Relaxed structures from a DFT study of Ga on Ti's site in SrTiO3 (Pm-3m)

They can include metastable forms and reference structures, such as a clean host or a free molecule. Learned potentials proposed many of the starting structures, and made any amorphous part.

A periodic cell (1 Ga, 36 O, 12 Sr and 11 Ti atoms, net moment 1 μB), relaxed in DD-RSH-CAM:
60
Lattice="3.9067 7.8133 3.9067 3.9067 3.9067 -7.8133 -3.9067 7.8133 -3.9067" pbc="T T T"
O 1.954 7.801 -9.755
O 0.006 9.777 -9.761
O 2.029 5.853 -7.774
O -1.935 9.759 -7.808
O 1.966 9.762 -7.806
Sr -0.011 11.665 -7.784
Sr 3.899 11.718 -7.811
O 1.91 13.672 -7.793
Sr 3.899 15.625 -7.802
Ti 1.821 5.864 -5.861
O 3.928 5.851 -5.856
O 1.952 7.814 -5.86
Ti 5.829 9.723 -5.851
Ti 1.937 9.753 -5.864
O 3.909 9.775 -5.859
O 1.944 11.714 -5.854
Ti 1.937 13.672 -5.897
O 1.967 15.627 -5.86
O 0.004 5.879 -5.827
O -1.955 7.811 -5.849
Ti -1.983 9.761 -5.828
O 0.002 9.764 -5.831
O 0.013 13.675 -5.809
O 3.916 13.663 -5.843
O 2.088 5.861 -3.954
Sr -0.037 7.835 -3.887
Sr 3.898 7.856 -3.874
O -2.032 9.772 -3.906
O 1.985 9.767 -3.905
O 5.865 9.775 -3.906
Sr -0.012 11.717 -3.912
Sr 3.878 11.706 -3.942
O 1.977 13.674 -3.886
Sr 3.877 15.649 -3.947
O 1.976 3.909 -1.964
O 0.031 5.834 -2.011
Ti -1.967 5.901 -1.977
O -1.914 7.777 -1.953
O 1.967 7.807 -1.968
O 0.061 9.774 -1.964
Ti 1.941 9.771 -1.964
O 1.985 11.724 -1.955
O 0.006 13.68 -1.97
Ti 1.89 13.669 -1.98
Ti 1.961 5.862 -1.938
Ga -1.845 9.77 -1.948
O 3.925 9.75 -1.943
Ti 5.844 9.782 -1.937
O 5.841 11.719 -1.95
Sr -0.021 3.949 -0.045
O 1.928 5.869 -0.022
Sr 3.897 7.819 -0.003
O 1.959 9.766 0.006
Sr 3.874 11.698 0.018
O 1.93 13.657 -0.004
Ti 1.944 9.761 1.934
O 3.91 9.778 1.922
O 1.968 3.947 1.961
O 1.967 7.822 1.959
Sr 3.887 7.771 3.873

A periodic cell (36 O, 12 Sr and 12 Ti atoms), relaxed in HSE06:
60
Lattice="3.9067 7.8133 3.9067 3.9067 3.9067 -7.8133 -3.9067 7.8133 -3.9067" pbc="T T T"
Ti 1.918 9.727 -9.8
O 0.032 9.849 -9.766
Ti 1.915 13.633 -9.78
O 1.991 5.852 -7.799
Sr 3.88 7.792 -7.817
O -1.924 9.75 -7.816
O 1.974 9.783 -7.799
Sr -0.035 11.703 -7.823
Sr 3.89 11.698 -7.828
O 1.986 13.66 -7.808
Sr 3.887 15.601 -7.824
O 0.041 5.941 -5.86
Ti 1.908 5.854 -5.869
O 2.073 7.809 -5.86
Ti -1.998 9.734 -5.855
Ti 5.811 9.729 -5.854
Ti 1.913 9.756 -5.895
O 3.944 9.855 -5.862
Ti 5.822 13.631 -5.881
Ti 1.914 13.666 -5.889
O 2.069 15.621 -5.865
O 3.944 5.774 -5.848
O 5.813 7.82 -5.847
O 0.039 9.683 -5.849
O 1.901 11.718 -5.837
O 3.941 13.59 -5.839
O 5.806 15.639 -5.835
O -1.921 5.854 -3.889
O 1.978 5.868 -3.905
Sr -0.021 7.789 -3.915
Sr 3.879 7.802 -3.916
O -1.933 9.777 -3.905
O 1.985 9.759 -3.892
O 5.882 9.768 -3.909
Sr -0.029 11.699 -3.924
Sr 3.879 11.701 -3.922
Sr 7.782 11.694 -3.908
O 1.975 13.681 -3.892
Sr 3.883 15.612 -3.92
O 0.037 2.043 -1.953
O 2.068 3.91 -1.964
Ti 1.917 5.825 -1.955
O 3.942 5.947 -1.956
O -1.837 7.825 -1.951
Ti 1.914 9.74 -1.984
O 0.029 9.859 -1.95
Ti 1.911 13.641 -1.983
O 0.029 5.777 -1.938
O 1.901 7.818 -1.937
O 3.939 9.683 -1.944
Ti 5.83 9.761 -1.943
O 2.076 11.726 -1.949
O 5.8 11.715 -1.945
O 0.04 13.588 -1.944
O 1.9 15.63 -1.938
O 1.987 5.852 -0.002
Sr 3.872 7.797 -0.01
O 1.971 9.778 0.017
Sr 3.884 11.699 -0.007
O 2.073 7.822 1.954

A periodic cell (1 Ga, 36 O, 12 Sr and 11 Ti atoms, charge +1), relaxed in HSE06:
60
Lattice="3.9067 7.8133 3.9067 3.9067 3.9067 -7.8133 -3.9067 7.8133 -3.9067" pbc="T T T"
Ti 1.894 9.656 -9.806
O 0.008 9.83 -9.771
O 0.755 12.594 -9.754
O -1.933 9.782 -7.818
O 1.979 9.758 -7.813
Sr 3.874 11.742 -7.816
O 2.059 13.762 -7.771
Sr 3.892 15.64 -7.77
O 2.124 5.851 -7.739
Sr -0.081 11.635 -7.686
Ti 1.761 5.889 -5.861
O 2.213 7.792 -5.854
O 5.535 7.866 -5.864
O 0.045 9.646 -5.874
Ti 1.921 9.76 -5.905
Ti 5.75 9.753 -5.853
O 3.911 9.98 -5.879
O 1.858 11.736 -5.864
Ti 5.825 13.611 -5.871
Ti 1.912 13.705 -5.928
O 0.01 6.05 -5.848
Ti -2.031 9.744 -5.789
O 3.955 13.603 -5.753
O 2.035 15.645 -5.827
O 5.806 15.634 -5.834
O 2.094 5.887 -3.969
Sr 0.003 11.757 -3.991
Sr -0.061 7.865 -3.896
O 1.991 9.781 -3.901
O 5.841 9.786 -3.924
O -1.879 9.866 -3.94
Sr 3.839 11.713 -3.929
O 1.947 13.682 -3.869
Sr 3.808 15.646 -3.931
Sr 3.868 7.879 -3.83
O 0.019 2.056 -1.967
O 1.992 3.961 -1.987
O -0.019 5.914 -2.016
Ti 1.923 5.881 -1.95
O 1.895 7.852 -1.963
Ti 1.948 9.789 -1.982
O 0.069 9.945 -1.963
Ga -1.778 10.001 -1.96
O -0.021 13.518 -1.963
Ti 1.833 13.644 -1.996
O 3.919 5.956 -1.936
O -1.937 7.845 -1.95
O 3.92 9.697 -1.923
Ti 5.828 9.804 -1.911
O 2.123 11.75 -1.941
O 5.766 11.752 -1.941
O 1.831 15.636 -1.928
Sr -0.04 3.951 -0.074
O 1.933 5.886 -0.03
Sr 3.88 7.823 -0.027
O 1.945 9.789 0.04
Sr 3.885 11.686 0.011
O 1.925 13.65 0.006
O 2.068 7.829 1.937
Sr 3.821 7.709 3.812

A periodic cell (1 Ga, 36 O, 12 Sr and 11 Ti atoms, charge +1), relaxed in DD-RSH-CAM:
60
Lattice="3.9067 7.8133 3.9067 3.9067 3.9067 -7.8133 -3.9067 7.8133 -3.9067" pbc="T T T"
Ti 1.889 9.649 -9.806
O 0.011 9.82 -9.769
O 0.799 12.585 -9.754
O -1.936 9.781 -7.822
O 1.979 9.76 -7.812
Sr 3.88 11.743 -7.808
O 2.069 13.767 -7.761
Sr 3.891 15.638 -7.77
O 2.109 5.849 -7.73
Sr -0.086 11.639 -7.7
Ti 1.733 5.887 -5.859
O 2.187 7.787 -5.857
O 5.563 7.867 -5.864
O 0.046 9.659 -5.879
Ti 1.924 9.759 -5.91
Ti 5.757 9.759 -5.853
O 3.911 9.959 -5.877
O 1.865 11.737 -5.869
Ti 5.826 13.617 -5.87
Ti 1.911 13.707 -5.924
O -0.01 6.04 -5.849
Ti -2.026 9.746 -5.796
O 3.956 13.609 -5.756
O 2.029 15.649 -5.825
O 5.809 15.631 -5.834
O 2.074 5.887 -3.971
O -1.87 9.869 -3.951
Sr 7.721 11.622 -3.991
Sr 0.003 11.757 -4.001
Sr -0.058 7.868 -3.905
O 1.995 9.785 -3.9
O 5.84 9.788 -3.922
Sr 3.836 11.713 -3.939
O 1.938 13.686 -3.866
Sr 3.804 15.647 -3.93
Sr 3.861 7.878 -3.836
O 0.022 2.052 -1.956
O 1.994 3.966 -1.99
O -0.018 5.908 -2.009
Ti 1.917 5.878 -1.952
O 1.898 7.856 -1.961
Ti 1.947 9.786 -1.986
O 0.077 9.943 -1.963
Ga -1.764 9.998 -1.961
O -0.021 13.531 -1.958
Ti 1.83 13.642 -1.992
O 3.922 5.956 -1.946
O -1.908 7.834 -1.95
O 3.923 9.705 -1.924
Ti 5.823 9.802 -1.915
O 2.111 11.752 -1.948
O 5.764 11.753 -1.934
O 1.835 15.641 -1.921
Sr -0.04 3.95 -0.07
O 1.934 5.886 -0.034
Sr 3.872 7.822 -0.023
O 1.953 9.792 0.043
Sr 3.88 11.681 0.016
O 1.92 13.65 0.014
O 2.059 7.83 1.943

A periodic cell (1 Ga, 36 O, 12 Sr and 11 Ti atoms, charge +1), relaxed in r2SCAN:
60
Lattice="3.9067 7.8133 3.9067 3.9067 3.9067 -7.8133 -3.9067 7.8133 -3.9067" pbc="T T T"
Ti 1.894 9.666 -9.796
O 0.005 9.844 -9.774
O 1.943 11.764 -9.77
O 0.682 12.616 -9.755
O -1.926 9.772 -7.806
O 1.975 9.765 -7.822
Sr 3.887 11.752 -7.81
O 2.049 13.751 -7.783
Sr 3.9 15.636 -7.77
O 2.126 5.842 -7.748
Sr -0.071 11.633 -7.683
Ti 1.775 5.884 -5.861
O 0.004 6.067 -5.852
O 2.236 7.784 -5.865
O 5.518 7.86 -5.853
O 0.028 9.629 -5.872
Ti 1.944 9.754 -5.891
Ti 5.769 9.756 -5.868
O 3.897 9.998 -5.874
O 1.836 11.734 -5.864
Ti 5.838 13.623 -5.869
Ti 1.925 13.695 -5.913
Ti -2.009 9.751 -5.803
O 3.939 13.583 -5.754
O 2.051 15.647 -5.836
O 5.794 15.62 -5.829
O 2.097 5.888 -3.957
Sr 0.008 11.753 -3.981
Sr -0.056 7.877 -3.896
O 1.989 9.773 -3.91
O 5.84 9.791 -3.911
O -1.892 9.863 -3.929
Sr 3.858 11.712 -3.931
O 1.947 13.69 -3.882
Sr 3.828 15.645 -3.932
Sr 3.883 7.87 -3.832
O 0.007 2.058 -1.98
O 1.992 3.955 -1.983
O -0.033 5.931 -2.016
Ti 1.933 5.89 -1.96
Ti 1.947 9.79 -1.974
Ga -1.799 9.987 -1.958
O 0.059 9.96 -1.969
O 2.142 11.748 -1.957
O -0.031 13.492 -1.958
Ti 1.853 13.648 -1.987
O 3.911 5.969 -1.925
O 1.884 7.853 -1.95
O 3.917 9.688 -1.917
Ti 5.832 9.797 -1.924
O 5.747 11.76 -1.929
O 1.812 15.628 -1.927
Sr -0.017 3.946 -0.073
O 1.93 5.874 -0.02
Sr 3.888 7.828 -0.022
O 1.937 9.8 0.026
Sr 3.89 11.691 0.012
O 1.931 13.646 -0.001
O 2.085 7.818 1.928
Sr 3.834 7.713 3.803
